Relaxed structures: Ga2AlBAs4

A uniaxial stress strained Ga2AlBAs4 along [100]. Positive strain is tensile. Indices refer to the conventional cell of the ordered crystal (Pm). The atoms and the rest of the lattice relaxed, so that the only stress is the imposed one.

Ga2AlBAs4 (Pm), -1.5% uniaxial strain along [100], relaxed in PBE (GPAW):
{"group": "Pm", "cell": {"a": 5.483, "b": 3.898, "c": 7.849, "beta": 90.11}, "sites": [["Al", "1b", 0.5007, 0.5, 0.3929], ["As", "1a", 0.2289, 0, 0.8478], ["As", "1a", 0.2311, 0, 0.4046], ["As", "1b", 0.7253, 0.5, 0.1253], ["As", "1b", 0.8056, 0.5, 0.6232], ["B", "1a", 0.0112, 0, 0.626], ["Ga", "1a", 0.9958, 0, 0.1258], ["Ga", "1b", 0.5015, 0.5, 0.8545]]}

Ga2AlBAs4 (Pm), -0.75% uniaxial strain along [100], relaxed in PBE (GPAW):
{"group": "Pm", "cell": {"a": 5.524, "b": 3.889, "c": 7.831, "beta": 90.11}, "sites": [["Al", "1b", 0.5006, 0.5, 0.3931], ["As", "1a", 0.229, 0, 0.8478], ["As", "1a", 0.231, 0, 0.4045], ["As", "1b", 0.7255, 0.5, 0.1253], ["As", "1b", 0.8056, 0.5, 0.6231], ["B", "1a", 0.0112, 0, 0.626], ["Ga", "1a", 0.9956, 0, 0.1258], ["Ga", "1b", 0.5015, 0.5, 0.8543]]}

Ga2AlBAs4 (Pm), +0.75% uniaxial strain along [100], relaxed in PBE (GPAW):
{"group": "Pm", "cell": {"a": 5.608, "b": 3.872, "c": 7.796, "beta": 90.1}, "sites": [["Al", "1b", 0.5005, 0.5, 0.3935], ["As", "1a", 0.229, 0, 0.8478], ["As", "1a", 0.2308, 0, 0.4044], ["As", "1b", 0.7257, 0.5, 0.1255], ["As", "1b", 0.8058, 0.5, 0.623], ["B", "1a", 0.0114, 0, 0.6259], ["Ga", "1a", 0.9952, 0, 0.1257], ["Ga", "1b", 0.5016, 0.5, 0.8541]]}

Ga2AlBAs4 (Pm), +1.5% uniaxial strain along [100], relaxed in PBE (GPAW):
{"group": "Pm", "cell": {"a": 5.65, "b": 3.864, "c": 7.779, "beta": 90.1}, "sites": [["Al", "1b", 0.5005, 0.5, 0.3938], ["As", "1a", 0.2289, 0, 0.8478], ["As", "1a", 0.2307, 0, 0.4043], ["As", "1b", 0.7258, 0.5, 0.1256], ["As", "1b", 0.8059, 0.5, 0.623], ["B", "1a", 0.0115, 0, 0.6259], ["Ga", "1a", 0.995, 0, 0.1257], ["Ga", "1b", 0.5017, 0.5, 0.854]]}

Ga2AlBAs4 (Pm), +1.5% uniaxial strain along [100], other dimensions held, relaxed in PBE (GPAW):
{"group": "Pm", "cell": {"a": 5.65, "b": 3.88, "c": 7.813, "beta": 90.11}, "sites": [["Al", "1b", 0.5005, 0.5, 0.3937], ["As", "1a", 0.229, 0, 0.8478], ["As", "1a", 0.2308, 0, 0.4043], ["As", "1b", 0.7257, 0.5, 0.1256], ["As", "1b", 0.8058, 0.5, 0.6231], ["B", "1a", 0.012, 0, 0.6259], ["Ga", "1a", 0.9946, 0, 0.1256], ["Ga", "1b", 0.5016, 0.5, 0.8542]]}
